Crystal record: Pd3Fe (C2/m)

This crystal was built from Ni3Fe (C2/m; itself made from Ni by substitution) by replacing Ni by Pd.

VASP relaxed the cell in PBE, with PBE PAW potentials (Fe, Pd), a 450 eV cutoff, Gaussian smearing of 0.1 eV. A copy was also relaxed with the machine-learned potential MACE-MPA-0.

Computing times, on virtual CPUs of a shared server
Method | k-points | One run
PBE (VASP) | 15×15×8 | 3.9 min on 8 CPUs
MACE-MPA-0 | n/a | under 1 s on 1 CPU
One run is the wall time to compute the 4-atom cell from scratch, at fixed geometry with those k-points, plus any analysis of its bands, orbitals and charges, which differs between methods.

The density of states is a broadened average over interpolated bands, and can be 20% or more from the value at the Fermi level itself. The Fermi velocity is from interpolated bands, which at times puts it 10 to 20% too low. Bulk Pd3Fe was computed with parallel spins. At its relaxed geometry under PBE, one antiparallel start ends about 120 meV per magnetic atom higher, and no other order was tried.

Monoclinic, C2/m (No. 12), with a = 9.111 Å, b = 2.774 Å, c = 4.753 Å, β = 101.7°
Fe 2a (0, 0, 0)
Pd 2d (0, 1/2, 1/2), 4i (0.743, 0, 0.243)

At 0 K, MACE-MPA-0 finds no imaginary vibration in a supercell of 32 atoms.

Formation energy (eV/atom): PBE gives −0.063, MACE-MPA-0 gives −0.068
Spin moment per atom (μB): PBE gives 1.01
Volume per atom (Å³): PBE gives 14.70, MACE-MPA-0 gives 14.84
Bulk modulus (GPa): MACE-MPA-0 gives 164
Density of states at E_F (states/eV per atom): PBE gives 0.95
Mean Fermi velocity (10⁵ m/s): PBE gives 3.2

It has no band gap in PBE, and the states at the Fermi level are mainly Pd d and Fe d.

The measured saturation moment per atom is 1.004 μB (quoted by Burzo et al., 2010; on samples of about this composition whose sites are disordered; it includes the orbital moment), while PBE gives 1.01 μB. The measured ordered moment of Fe is 2.98 μB (quoted by Burzo et al., 2010; on samples of about this composition whose sites are disordered; it includes the orbital moment), while PBE gives 3.20 μB.